Crystal record: NbMoW10 (P-1)

This crystal was derived from TaW5 (C2/m) by replacing 50% of the Ta by Nb in an ordered pattern, then replacing Ta by Mo.

How was it computed?
r2SCAN: meta-GGA DFT (our DFT code), gave the structure
HSE06: hybrid DFT (our DFT code), relaxed for itself
PBEsol: plane-wave DFT (our DFT code), relaxed for itself

Computing times, on virtual CPUs of a shared AMD EPYC server
Method | k-points | One run
r2SCAN (our DFT code) | 7×6×5 | 2 min on 2 CPUs
PBEsol (our DFT code) | 7×6×5 | 1.7 min on 1 CPU
TM (VASP) | 7×6×5 | not given
r2SCAN+SOC (our DFT code) | 7×6×5 | 84 s on 6 CPUs
HSE06 (our DFT code) | 7×6×5 | 74 s on 8 CPUs
HISS (our DFT code) | 7×6×5 | 90 s on 8 CPUs
One run is the wall time to compute the 12-atom cell from scratch, at fixed geometry with those k-points, plus any analysis of its bands, orbitals and charges, which differs between methods.

HSE06 tends to make a metal's bands too wide and its moments too large, so a GGA is often nearer to measurement. The density of states is a broadened average over interpolated bands, and can be 20% or more from the value at the Fermi level itself.

Where are the atoms?
data_NbMoW10
_symmetry_space_group_name_H-M 'P-1'
_symmetry_Int_Tables_number 2
_cell_length_a 5.265
_cell_length_b 6.361
_cell_length_c 6.914
_cell_angle_alpha 103.21
_cell_angle_beta 110.22
_cell_angle_gamma 107.56
loop_
_atom_site_label
_atom_site_fract_x
_atom_site_fract_y
_atom_site_fract_z
Nb1 0 0 0
Mo1 0 0.5 0
W1 0.5001 0.25 0.4998
W2 0.4991 0.0841 0.8328
W3 0.501 0.4183 0.1676
W4 0.0015 0.1679 0.6657
W5 0.0002 0.6652 0.6648

What is known of its stability?
At 0 K, r2SCAN finds no imaginary vibration at the zone centre.

What does the calculation predict?
Formation energy (eV/atom): r2SCAN gives −0.024, HSE06 gives −0.026, PBEsol gives −0.027
Volume per atom (Å³): r2SCAN gives 16.03, HSE06 gives 15.92, PBEsol gives 15.78
Bulk modulus (GPa): PBEsol gives 307
Density of states within 0.4 eV of E_F (states/eV per atom): r2SCAN gives 0.41, HSE06 gives 0.32, PBEsol gives 0.46
Shear modulus (GPa): PBEsol gives 149
Debye temperature from elasticity (K): PBEsol gives 383

It has no band gap in r2SCAN, and the states at the Fermi level are mainly W d. It has none in HSE06 or HISS either. The machine-learned potential PET-MAD-S 1.6 disagrees on the bulk modulus, giving 220 GPa.